Relaxed structures: HgGa2S2Se2

In HgGa2S2Se2, every S atom was replaced by O or Te. Each began in the structure of HgGa2S2Se2, and the atoms and the lattice relaxed within its symmetry.

HgGa2S2Se2 (P1), relaxed in PBEsol (VASP):
7
Lattice="5.6062 -0.0028 -0.0061 -0.0077 5.6455 -0.011 -2.7653 -2.71 5.2772" pbc="T T T"
Ga 2.8 2.75 0.007
S 1.487 1.514 1.417
Se 4.162 4.057 1.523
Ga 2.759 0.048 2.636
Se -1.201 1.442 3.754
S 1.301 -1.235 3.856
Hg 2.821 2.925 5.248

HgGa2O2Se2 (P1), relaxed in PBEsol (VASP):
7
Lattice="5.041 -0.0973 0.0775 -0.1001 5.6193 0.1964 -2.3672 -2.4583 4.7411" pbc="T T T"
Ga 2.45 2.504 0.238
O 1.537 1.197 1.156
Se 3.622 4.038 1.759
Ga 2.309 0.161 2.473
Se -0.968 1.573 3.443
O 1.38 -0.695 3.842
Hg 2.446 3.106 4.778

HgGa2Te2Se2 (P1), relaxed in PBEsol (VASP):
7
Lattice="5.8861 -0.0075 -0.0539 -0.0127 5.9615 -0.142 -2.9449 -2.9794 5.7728" pbc="T T T"
Ga 2.927 3.048 -0.076
Se 4.388 4.31 1.403
Te 1.461 1.652 1.6
Ga 3.053 -0.06 2.816
Te 1.256 -1.539 4.061
Se -1.326 1.4 4.129
Hg 2.912 2.9 5.556
